Relaxed structures: Cu2CdGeSe4

In Cu2CdGeSe4, one Ge atom in 8 was replaced by B, Sn or Pb. All runs used one cell of 64 atoms, in which the atoms and the lattice relaxed.

B substituting for Ge in Cu2CdGeSe4 (I-42m), 1 in 8, relaxed in r2SCAN:
{"group": "I-42m", "cell": {"a": 11.491, "c": 22.009}, "sites": [["B", "2a", 0, 0, 0], ["Cd", "4d", 0, 0.5, 0.25], ["Cd", "4e", 0, 0, 0.2502], ["Cd", "8i", 0.2434, 0.2434, 0.0014], ["Cu", "16j", 0.0006, 0.2421, 0.1203], ["Cu", "16j", 0.002, 0.2513, 0.6254], ["Ge", "2b", 0, 0, 0.5], ["Ge", "4c", 0, 0.5, 0], ["Ge", "8i", 0.2497, 0.2497, 0.2495], ["Se", "8i", 0.1017, 0.1017, 0.0591], ["Se", "8i", 0.1173, 0.1173, 0.567], ["Se", "8i", 0.1345, 0.1345, 0.8177], ["Se", "8i", 0.1347, 0.1347, 0.3183], ["Se", "16j", 0.1154, 0.3845, 0.9324], ["Se", "16j", 0.1313, 0.3615, 0.181]]}

B substituting for Ge in Cu2CdGeSe4 (I-42m), 1 in 8, relaxed in PBEsol:
{"group": "I-42m", "cell": {"a": 11.396, "c": 21.901}, "sites": [["B", "2a", 0, 0, 0], ["Cd", "4d", 0, 0.5, 0.25], ["Cd", "4e", 0, 0, 0.2503], ["Cd", "8i", 0.2436, 0.2436, 0.0012], ["Cu", "16j", 0.0008, 0.2422, 0.1203], ["Cu", "16j", 0.0021, 0.2515, 0.6255], ["Ge", "2b", 0, 0, 0.5], ["Ge", "4c", 0, 0.5, 0], ["Ge", "8i", 0.2498, 0.2498, 0.2496], ["Se", "8i", 0.1019, 0.1019, 0.0593], ["Se", "8i", 0.1185, 0.1185, 0.5678], ["Se", "8i", 0.1333, 0.1333, 0.8187], ["Se", "8i", 0.1338, 0.1338, 0.3192], ["Se", "16j", 0.1164, 0.3834, 0.9315], ["Se", "16j", 0.13, 0.3623, 0.1802]]}

Sn substituting for Ge in Cu2CdGeSe4 (I-42m), 1 in 8, relaxed in r2SCAN:
{"group": "I-42m", "cell": {"a": 11.565, "c": 22.271}, "sites": [["Cd", "4d", 0, 0.5, 0.25], ["Cd", "4e", 0, 0, 0.2494], ["Cd", "8i", 0.2479, 0.2479, 0.4997], ["Cu", "16j", 0.0001, 0.2534, 0.8731], ["Cu", "16j", 0.001, 0.2492, 0.3752], ["Ge", "2b", 0, 0, 0.5], ["Ge", "4c", 0, 0.5, 0], ["Ge", "8i", 0.2496, 0.2496, 0.7503], ["Se", "8i", 0.1145, 0.1145, 0.5677], ["Se", "8i", 0.1226, 0.1226, 0.0717], ["Se", "8i", 0.1346, 0.1346, 0.3171], ["Se", "8i", 0.1348, 0.1348, 0.818], ["Se", "16j", 0.1152, 0.3848, 0.4323], ["Se", "16j", 0.1327, 0.3636, 0.6832], ["Sn", "2a", 0, 0, 0]]}

Sn substituting for Ge in Cu2CdGeSe4 (I-42m), 1 in 8, relaxed in PBEsol:
{"group": "I-42m", "cell": {"a": 11.482, "c": 22.142}, "sites": [["Cd", "4d", 0, 0.5, 0.25], ["Cd", "4e", 0, 0, 0.2494], ["Cd", "8i", 0.248, 0.248, 0.4996], ["Cu", "16j", 0.0001, 0.2532, 0.8731], ["Cu", "16j", 0.0009, 0.2492, 0.3752], ["Ge", "2b", 0, 0, 0.5], ["Ge", "4c", 0, 0.5, 0], ["Ge", "8i", 0.2496, 0.2496, 0.7503], ["Se", "8i", 0.1156, 0.1156, 0.5685], ["Se", "8i", 0.1236, 0.1236, 0.0725], ["Se", "8i", 0.1334, 0.1334, 0.3181], ["Se", "8i", 0.1337, 0.1337, 0.8189], ["Se", "16j", 0.1163, 0.3837, 0.9314], ["Se", "16j", 0.1316, 0.3647, 0.6823], ["Sn", "2a", 0, 0, 0]]}

Pb substituting for Ge in Cu2CdGeSe4 (I-42m), 1 in 8, relaxed in r2SCAN:
{"group": "I-42m", "cell": {"a": 11.582, "c": 22.325}, "sites": [["Cd", "4d", 0, 0.5, 0.25], ["Cd", "4e", 0, 0, 0.2486], ["Cd", "8i", 0.2476, 0.2476, 0.5002], ["Cu", "16j", 0.0014, 0.255, 0.1276], ["Cu", "16j", 0.0017, 0.2486, 0.3754], ["Ge", "2b", 0, 0, 0.5], ["Ge", "4c", 0, 0.5, 0], ["Ge", "8i", 0.2493, 0.2493, 0.7505], ["Pb", "2a", 0, 0, 0], ["Se", "8i", 0.1141, 0.1141, 0.5677], ["Se", "8i", 0.1277, 0.1277, 0.0751], ["Se", "8i", 0.1342, 0.1342, 0.3167], ["Se", "8i", 0.1351, 0.1351, 0.8186], ["Se", "16j", 0.1153, 0.3846, 0.9324], ["Se", "16j", 0.1309, 0.3624, 0.6838]]}

Pb substituting for Ge in Cu2CdGeSe4 (I-42m), 1 in 8, relaxed in PBEsol:
{"group": "I-42m", "cell": {"a": 11.494, "c": 22.186}, "sites": [["Cd", "4d", 0, 0.5, 0.25], ["Cd", "4e", 0, 0, 0.2488], ["Cd", "8i", 0.2477, 0.2477, 0.5001], ["Cu", "16j", 0.0007, 0.2548, 0.1275], ["Cu", "16j", 0.0016, 0.2487, 0.3754], ["Ge", "2b", 0, 0, 0.5], ["Ge", "4c", 0, 0.5, 0], ["Ge", "8i", 0.2494, 0.2494, 0.7504], ["Pb", "2a", 0, 0, 0], ["Se", "8i", 0.1151, 0.1151, 0.5685], ["Se", "8i", 0.1281, 0.1281, 0.0756], ["Se", "8i", 0.1332, 0.1332, 0.3177], ["Se", "8i", 0.134, 0.134, 0.8193], ["Se", "16j", 0.1164, 0.3836, 0.9315], ["Se", "16j", 0.1301, 0.3636, 0.6827]]}
